Orthorhombic Ge2AsF from first principles

This crystal was modelled from Sn2AsF (Pmn21; itself made from SnS by substitution) by replacing Sn by Ge.

Method
The geometry is from rev-vdW-DF2 (VASP, 520 eV cutoff) under symmetry constraints. Single-point runs followed with the hybrid PBE0@PBE (GPAW).

Computing times, on virtual CPUs of a shared server
Method | k-points | One run
rev-vdW-DF2 (VASP) | 6×3×5 | not given
PBE0@PBE (GPAW) | 4×2×3 | 92 s on 2 CPUs
One run is the wall time to compute the 8-atom cell from scratch, at fixed geometry with those k-points, plus any analysis of its bands, orbitals and charges, which differs between methods.

A machine-learned potential finds that this structure, once disturbed, distorts and gains at least 50 meV per atom. The PBE0@PBE k-mesh misses a band edge, which was reached by a step of 0.55 eV along the rev-vdW-DF2 bands.

Structure
data_Ge2AsF
_symmetry_space_group_name_H-M 'Pmn21'
_symmetry_Int_Tables_number 31
_cell_length_a 3.683
_cell_length_b 9.246
_cell_length_c 4.845
_cell_angle_alpha 90
_cell_angle_beta 90
_cell_angle_gamma 90
loop_
_atom_site_label
_atom_site_fract_x
_atom_site_fract_y
_atom_site_fract_z
F1 0 0.9136 0.6181
As1 0 0.3828 0.9596
Ge1 0 0.1659 0.3028
Ge2 0 0.6427 0.1196

Properties
Property | Method and value
Band gap (eV) | rev-vdW-DF2 gives 0.63, PBE0@PBE gives 1.70
Formation energy (eV/atom) | rev-vdW-DF2 gives −0.656
Volume per atom (Å³) | rev-vdW-DF2 gives 20.62

In rev-vdW-DF2 the gap is indirect; the valence edge is mainly Ge p and As p; the conduction edge is mainly Ge p.